Relaxed structures: ScNiSb

In ScNiSb, every Sc atom was replaced by Y, Dy, Er or Lu. Each began in the structure of ScNiSb, and the atoms and the lattice relaxed within its symmetry.

ScNiSb (F-43m), relaxed in BLYP (SIESTA):
{"group": "F-43m", "cell": {"a": 6.204}, "sites": [["Ni", "4d", 0.25, 0.25, 0.75], ["Sb", "4a", 0, 0, 0], ["Sc", "4b", 0, 0, 0.5]]}

YNiSb (F-43m), relaxed in WC (Quantum ESPRESSO):
{"group": "F-43m", "cell": {"a": 6.277}, "sites": [["Ni", "4d", 0.25, 0.25, 0.75], ["Sb", "4a", 0, 0, 0], ["Y", "4b", 0, 0, 0.5]]}

DyNiSb (F-43m), spin-polarized, relaxed in PBEsol (VASP):
{"group": "F-43m", "cell": {"a": 6.272}, "sites": [["Dy", "4b", 0, 0, 0.5], ["Ni", "4d", 0.25, 0.25, 0.75], ["Sb", "4a", 0, 0, 0]]}

DyNiSb (F-43m), spin-polarized, relaxed in r2SCAN (VASP):
{"group": "F-43m", "cell": {"a": 6.332}, "sites": [["Dy", "4b", 0, 0, 0.5], ["Ni", "4d", 0.25, 0.25, 0.75], ["Sb", "4a", 0, 0, 0]]}

LuNiSb (F-43m), relaxed in BLYP (SIESTA):
{"group": "F-43m", "cell": {"a": 6.367}, "sites": [["Lu", "4b", 0, 0, 0.5], ["Ni", "4d", 0.25, 0.25, 0.75], ["Sb", "4a", 0, 0, 0]]}

LuNiSb (F-43m), held on the lattice of ScNiSb, spin-polarized, relaxed in r2SCAN (VASP):
{"group": "F-43m", "cell": {"a": 6.085}, "sites": [["Lu", "4b", 0, 0, 0.5], ["Ni", "4d", 0.25, 0.25, 0.75], ["Sb", "4a", 0, 0, 0]]}
